Tetragonal Ba2Sr2Mg4SiGe3 from first principles

Ba2Sr2Mg4SiGe3 was derived from BaSrMg2Si2 (P4mm) by replacing 75% of the Si by Ge in an ordered pattern.

Method
Structure relaxed by r2SCAN in our DFT code. Also run on that structure: optB86b-vdW (VASP). Relaxed separately: PBEsol (our DFT code) and the machine-learned potential PET-OMat-S.

Computing times, on virtual CPUs of a shared AMD EPYC server
Method | k-points | One run
r2SCAN (our DFT code) | 5×5×5 | 86 s on 1 CPU
PBEsol (our DFT code) | 5×5×5 | 46 s on 1 CPU
optB86b-vdW (VASP) | 5×5×5 | not given
HSE06 (our DFT code) | 5×5×5 | 64 s on 8 CPUs
PET-OMat-S | n/a | under 1 s on 1 CPU
One run is the wall time to compute the 12-atom cell from scratch, at fixed geometry with those k-points, plus any analysis of its bands, orbitals and charges, which differs between methods.

The density of states is a broadened average over interpolated bands, and can be 20% or more from the value at the Fermi level itself.

Structure
The crystal is tetragonal, I4mm (No. 107), with a = 6.521 Å, c = 15.503 Å. Its sites are Mg 8c (0.249, 0.249, 0.3284); Ge 4b (0, 1/2, 0.2215), 2a (0, 0, 0.9329); Si 2a (0, 0, 0.4313); Sr 2a (0, 0, 0.1627), 2a (0, 0, 0.6626); Ba 4b (0, 1/2, 0.0001).

Stability
At 0 K, r2SCAN finds no imaginary vibration at the zone centre.

Properties
Property | r2SCAN | PBEsol | PET-OMat-S | optB86b-vdW
Formation energy (eV/atom) | −0.594 | −0.536 | −0.491 | n/a
Volume per atom (Å³) | 27.47 | 26.66 | 27.97 | n/a
Bulk modulus (GPa) | n/a | 40 | 35 | n/a
Density of states within 0.4 eV of E_F (states/eV per atom) | 0.09 | 0.16 | n/a | 0.15
Shear modulus (GPa) | n/a | 28 | 26 | n/a
Debye temperature from elasticity (K) | n/a | 286 | 279 | n/a

It has no band gap in r2SCAN. It has none in HSE06 either.